Relaxed structures from a DFT study of Mg on Ga's site in GaAs (F-43m)

They can include metastable forms and reference structures, such as a clean host or a free molecule. Learned potentials proposed many of the starting structures, and made any amorphous part.

A periodic cell (As27Ga26Mg, charge -1), relaxed in r2SCAN:
54
Lattice="-8.502 0 8.502 0 8.502 8.502 -8.502 8.502 0" pbc="T T T"
As -7.085 7.09 4.236
As -9.92 9.923 4.244
As -4.251 4.261 4.252
Ga -5.673 5.681 5.67
Ga -8.502 8.502 5.659
Ga -11.331 11.342 5.671
As -7.082 4.244 7.08
As -9.917 7.086 7.085
As -4.238 7.088 7.087
As -12.76 9.924 7.08
As -7.085 9.919 7.087
As -9.916 12.77 7.089
Ga -8.501 5.658 8.5
Ga -11.345 8.503 8.5
Ga -5.659 8.502 8.504
Ga -14.174 11.333 8.524
Ga -8.501 11.346 8.502
Ga -11.339 14.17 8.532
Mg -8.499 16.98 8.509
As -9.92 4.246 9.923
As -12.765 7.09 9.918
As -7.087 7.086 9.919
As -9.917 9.92 9.918
As -4.242 9.923 9.925
As -15.563 9.957 9.942
As -12.758 12.747 9.913
As -7.084 12.771 9.917
As -9.963 15.555 9.961
Ga -11.332 5.68 11.332
Ga -14.175 8.538 11.329
Ga -8.501 8.504 11.346
Ga -16.978 11.335 11.334
Ga -11.341 11.336 11.34
Ga -5.672 11.341 11.332
Ga -14.171 14.163 11.336
Ga -8.531 14.17 11.336
Ga -11.34 16.98 11.342
As -9.918 7.089 12.768
As -12.751 9.912 12.756
As -7.081 9.925 12.762
As -15.592 12.75 12.751
As -9.911 12.745 12.757
As -12.752 15.586 12.753
Ga -11.328 8.537 14.18
Ga -14.165 11.337 14.166
Ga -8.531 11.331 14.175
Ga -16.974 14.173 14.17
Ga -11.335 14.162 14.168
Ga -14.165 16.98 14.164
As -15.543 15.557 15.546
As -9.938 9.95 15.571
As -12.744 12.746 15.593
Ga -11.332 11.333 16.981
Ga -14.166 14.17 16.971

A periodic cell (As64Ga63Mg, charge -1), relaxed in r2SCAN:
128
Lattice="-11.336 0 11.336 0 11.336 11.336 -11.336 11.336 0" pbc="T T T"
Ga -5.668 5.669 0.003
Mg -11.335 11.333 0.001
As -4.25 4.252 4.25
As -7.086 7.089 4.249
As -9.923 9.924 4.24
As -12.751 12.753 4.238
Ga -5.669 0.003 5.668
Ga -11.333 5.669 5.669
Ga -5.668 5.672 5.668
Ga -0.003 5.67 5.669
Ga -8.51 8.512 5.66
Ga -11.338 11.338 5.659
Ga -5.668 11.334 5.669
Ga -14.163 14.165 5.661
As -7.086 4.253 7.086
As -9.915 7.089 7.086
As -4.25 7.089 7.086
As -12.755 9.919 7.081
As -7.087 9.917 7.087
As -15.586 12.759 7.086
As -9.918 12.756 7.081
As -12.757 15.588 7.087
Ga -8.509 5.664 8.508
Ga -11.339 8.502 8.501
Ga -5.661 8.512 8.51
Ga -14.172 11.336 8.5
Ga -8.501 11.341 8.501
Ga -17.011 14.165 8.509
Ga -11.334 14.173 8.5
Ga -14.163 17.014 8.509
As -9.921 4.243 9.922
As -12.755 7.082 9.917
As -7.087 7.088 9.915
As -15.59 9.919 9.917
As -9.918 9.92 9.918
As -4.24 9.923 9.923
As -18.433 12.753 9.921
As -12.754 12.756 9.918
As -7.081 12.756 9.918
As -15.586 15.588 9.914
As -9.918 15.592 9.918
As -12.751 18.435 9.922
Ga -11.336 5.662 11.337
Ga -5.668 5.67 11.333
Ga -14.171 8.502 11.334
Ga -8.501 8.502 11.339
Ga -17.012 11.338 11.335
Ga -11.336 11.338 11.336
Ga -5.66 11.338 11.338
Ga -14.172 14.174 11.338
Ga -8.5 14.173 11.334
Ga -11.337 17.015 11.336
Ga -19.835 14.176 11.366
Ga -14.176 19.835 11.368
As -18.432 9.924 12.749
As -18.408 15.601 12.748
As -12.751 4.242 12.751
As -15.586 7.089 12.757
As -9.917 7.083 12.755
As -12.754 9.92 12.754
As -7.082 9.918 12.756
As -21.213 12.795 12.794
As -15.591 12.756 12.754
As -9.918 12.756 12.754
As -4.239 12.752 12.752
As -12.754 15.592 12.754
As -7.087 15.588 12.758
As -15.6 18.408 12.75
As -9.922 18.435 12.75
As -12.796 21.213 12.796
Ga -14.163 5.664 14.163
Ga -17.012 8.512 14.162
Ga -11.334 8.502 14.172
Ga -14.171 11.34 14.171
Ga -8.5 11.336 14.172
Ga -19.834 11.367 14.174
Ga -22.642 14.175 14.173
Ga -17.009 14.174 14.173
Ga -11.338 14.173 14.172
Ga -5.661 14.165 14.163
Ga -19.836 17 14.173
Ga -14.173 17.008 14.174
Ga -8.509 17.015 14.163
Ga -17 19.836 14.174
Ga -11.367 19.835 14.176
Ga -14.175 22.642 14.175
As -12.757 7.089 15.586
As -15.585 9.917 15.585
As -9.917 9.919 15.591
As -18.408 12.749 15.6
As -12.754 12.756 15.591
As -7.086 12.759 15.587
As -21.26 15.601 15.601
As -15.587 15.587 15.587
As -9.914 15.588 15.585
As -18.422 18.421 15.587
As -12.749 18.408 15.601
As -15.6 21.26 15.601
Ga -14.163 8.512 17.012
Ga -11.335 11.338 17.013
Ga -19.835 14.174 16.999
Ga -14.173 14.174 17.009
Ga -8.509 14.165 17.012
Ga -17.004 17.004 17.004
Ga -19.835 19.836 17.008
Ga -14.173 19.836 17
As -12.749 9.924 18.433
As -15.6 12.749 18.409
As -9.921 12.752 18.433
As -18.421 15.587 18.421
As -12.748 15.6 18.408
As -21.258 18.408 18.409
As -15.586 18.421 18.421
As -18.408 21.26 18.408
Ga -14.174 11.367 19.836
Ga -16.999 14.174 19.836
Ga -11.365 14.175 19.836
Ga -19.835 17.008 19.835
Ga -14.173 16.999 19.836
Ga -22.641 19.835 19.833
Ga -17.008 19.835 19.835
Ga -19.833 22.643 19.834
As -12.793 12.794 21.214
As -21.212 21.213 21.212
As -15.6 15.6 21.261
As -18.408 18.409 21.259
Ga -14.173 14.174 22.643
Ga -19.833 19.835 22.642

A periodic cell (As27Ga26Mg, charge -1), relaxed in HSE06:
54
Lattice="-8.502 0 8.502 0 8.502 8.502 -8.502 8.502 0" pbc="T T T"
As -7.085 7.09 4.236
As -9.92 9.923 4.244
As -4.251 4.261 4.252
Ga -5.673 5.681 5.67
Ga -8.502 8.502 5.659
Ga -11.331 11.342 5.671
As -7.082 4.244 7.08
As -9.917 7.086 7.085
As -4.238 7.088 7.087
As -12.76 9.924 7.08
As -7.085 9.919 7.087
As -9.916 12.77 7.089
Ga -8.501 5.658 8.5
Ga -11.345 8.503 8.5
Ga -5.659 8.502 8.504
Ga -14.174 11.333 8.524
Ga -8.501 11.346 8.502
Ga -11.339 14.17 8.532
Mg -8.499 16.98 8.509
As -9.92 4.246 9.923
As -12.765 7.09 9.918
As -7.087 7.086 9.919
As -9.917 9.92 9.918
As -4.242 9.923 9.925
As -15.563 9.957 9.942
As -12.758 12.747 9.913
As -7.084 12.771 9.917
As -9.963 15.555 9.961
Ga -11.332 5.68 11.332
Ga -14.175 8.538 11.329
Ga -8.501 8.504 11.346
Ga -16.978 11.335 11.334
Ga -11.341 11.336 11.34
Ga -5.672 11.341 11.332
Ga -14.171 14.163 11.336
Ga -8.531 14.17 11.336
Ga -11.34 16.98 11.342
As -9.918 7.089 12.768
As -12.751 9.912 12.756
As -7.081 9.925 12.762
As -15.592 12.75 12.751
As -9.911 12.745 12.757
As -12.752 15.586 12.753
Ga -11.328 8.537 14.18
Ga -14.165 11.337 14.166
Ga -8.531 11.331 14.175
Ga -16.974 14.173 14.17
Ga -11.335 14.162 14.168
Ga -14.165 16.98 14.164
As -15.543 15.557 15.546
As -9.938 9.95 15.571
As -12.744 12.746 15.593
Ga -11.332 11.333 16.981
Ga -14.166 14.17 16.971

A periodic cell (As27Ga26Mg, net moment 1 μB), relaxed in HSE06:
54
Lattice="-8.502 0 8.502 0 8.502 8.502 -8.502 8.502 0" pbc="T T T"
Ga -2.84 0.009 2.838
Ga -5.675 2.85 2.828
As -4.254 4.262 4.248
As -7.087 7.091 4.235
As -9.918 9.928 4.244
Ga -5.666 0.009 5.66
Ga -2.832 2.852 5.667
Ga -11.336 5.676 5.667
Ga -5.677 5.688 5.667
Ga -8.502 8.512 5.658
As -7.087 4.246 7.078
As -9.917 7.089 7.085
As -4.245 7.089 7.082
As -12.758 9.929 7.082
As -7.083 9.922 7.084
As -9.918 12.766 7.085
Ga -5.681 2.841 8.521
Ga -8.504 5.667 8.5
Ga -2.847 5.672 8.52
Ga -11.345 8.513 8.499
Ga -5.661 8.511 8.502
Ga -8.502 11.352 8.501
Mg -8.508 16.97 8.497
As -9.924 4.247 9.92
As -12.766 7.092 9.916
As -7.088 7.087 9.918
As -15.576 9.947 9.929
As -9.921 9.922 9.919
As -4.247 9.928 9.917
As -12.765 12.743 9.913
As -7.087 12.769 9.915
As -9.982 15.54 9.969
Ga -11.336 5.69 11.329
Ga -5.669 5.675 11.334
Ga -8.505 8.511 11.342
Ga -14.183 8.55 11.322
Ga -16.98 11.345 11.325
Ga -11.345 11.345 11.34
Ga -8.53 14.179 11.339
As -12.756 9.909 12.75
As -15.59 12.745 12.743
As -9.922 7.091 12.762
As -7.089 9.929 12.757
As -9.917 12.747 12.758
As -12.754 15.591 12.752
Ga -11.334 8.545 14.174
Ga -14.164 11.347 14.163
Ga -8.535 11.342 14.176
Ga -16.983 14.176 14.158
As -15.535 15.541 15.527
As -9.943 9.944 15.566
As -12.745 12.747 15.59
Ga -11.329 11.343 16.977
Ga -14.164 14.179 16.976

A periodic cell (As27Ga26Mg, charge -1), relaxed in DD-RSH-CAM:
54
Lattice="-8.502 0 8.502 0 8.502 8.502 -8.502 8.502 0" pbc="T T T"
As -7.085 7.09 4.236
As -9.92 9.923 4.244
As -4.251 4.261 4.252
Ga -5.673 5.681 5.67
Ga -8.502 8.502 5.659
Ga -11.331 11.342 5.671
As -7.082 4.244 7.08
As -9.917 7.086 7.085
As -4.238 7.088 7.087
As -12.76 9.924 7.08
As -7.085 9.919 7.087
As -9.916 12.77 7.089
Ga -8.501 5.658 8.5
Ga -11.345 8.503 8.5
Ga -5.659 8.502 8.504
Ga -14.174 11.333 8.524
Ga -8.501 11.346 8.502
Ga -11.339 14.17 8.532
Mg -8.499 16.98 8.509
As -9.92 4.246 9.923
As -12.765 7.09 9.918
As -7.087 7.086 9.919
As -9.917 9.92 9.918
As -4.242 9.923 9.925
As -15.563 9.957 9.942
As -12.758 12.747 9.913
As -7.084 12.771 9.917
As -9.963 15.555 9.961
Ga -11.332 5.68 11.332
Ga -14.175 8.538 11.329
Ga -8.501 8.504 11.346
Ga -16.978 11.335 11.334
Ga -11.341 11.336 11.34
Ga -5.672 11.341 11.332
Ga -14.171 14.163 11.336
Ga -8.531 14.17 11.336
Ga -11.34 16.98 11.342
As -9.918 7.089 12.768
As -12.751 9.912 12.756
As -7.081 9.925 12.762
As -15.592 12.75 12.751
As -9.911 12.745 12.757
As -12.752 15.586 12.753
Ga -11.328 8.537 14.18
Ga -14.165 11.337 14.166
Ga -8.531 11.331 14.175
Ga -16.974 14.173 14.17
Ga -11.335 14.162 14.168
Ga -14.165 16.98 14.164
As -15.543 15.557 15.546
As -9.938 9.95 15.571
As -12.744 12.746 15.593
Ga -11.332 11.333 16.981
Ga -14.166 14.17 16.971

A periodic cell (As27Ga26Mg, net moment 1 μB), relaxed in DD-RSH-CAM:
54
Lattice="-8.502 0 8.502 0 8.502 8.502 -8.502 8.502 0" pbc="T T T"
Ga -2.84 0.009 2.838
Ga -5.675 2.85 2.828
As -4.254 4.262 4.248
As -7.087 7.091 4.235
As -9.918 9.928 4.244
Ga -5.666 0.009 5.66
Ga -2.832 2.852 5.667
Ga -11.336 5.676 5.667
Ga -5.677 5.688 5.667
Ga -8.502 8.512 5.658
As -7.087 4.246 7.078
As -9.917 7.089 7.085
As -4.245 7.089 7.082
As -12.758 9.929 7.082
As -7.083 9.922 7.084
As -9.918 12.766 7.085
Ga -5.681 2.841 8.521
Ga -8.504 5.667 8.5
Ga -2.847 5.672 8.52
Ga -11.345 8.513 8.499
Ga -5.661 8.511 8.502
Ga -8.502 11.352 8.501
Mg -8.508 16.97 8.497
As -9.924 4.247 9.92
As -12.766 7.092 9.916
As -7.088 7.087 9.918
As -15.576 9.947 9.929
As -9.921 9.922 9.919
As -4.247 9.928 9.917
As -12.765 12.743 9.913
As -7.087 12.769 9.915
As -9.982 15.54 9.969
Ga -11.336 5.69 11.329
Ga -5.669 5.675 11.334
Ga -8.505 8.511 11.342
Ga -14.183 8.55 11.322
Ga -16.98 11.345 11.325
Ga -11.345 11.345 11.34
Ga -8.53 14.179 11.339
As -12.756 9.909 12.75
As -15.59 12.745 12.743
As -9.922 7.091 12.762
As -7.089 9.929 12.757
As -9.917 12.747 12.758
As -12.754 15.591 12.752
Ga -11.334 8.545 14.174
Ga -14.164 11.347 14.163
Ga -8.535 11.342 14.176
Ga -16.983 14.176 14.158
As -15.535 15.541 15.527
As -9.943 9.944 15.566
As -12.745 12.747 15.59
Ga -11.329 11.343 16.977
Ga -14.164 14.179 16.976
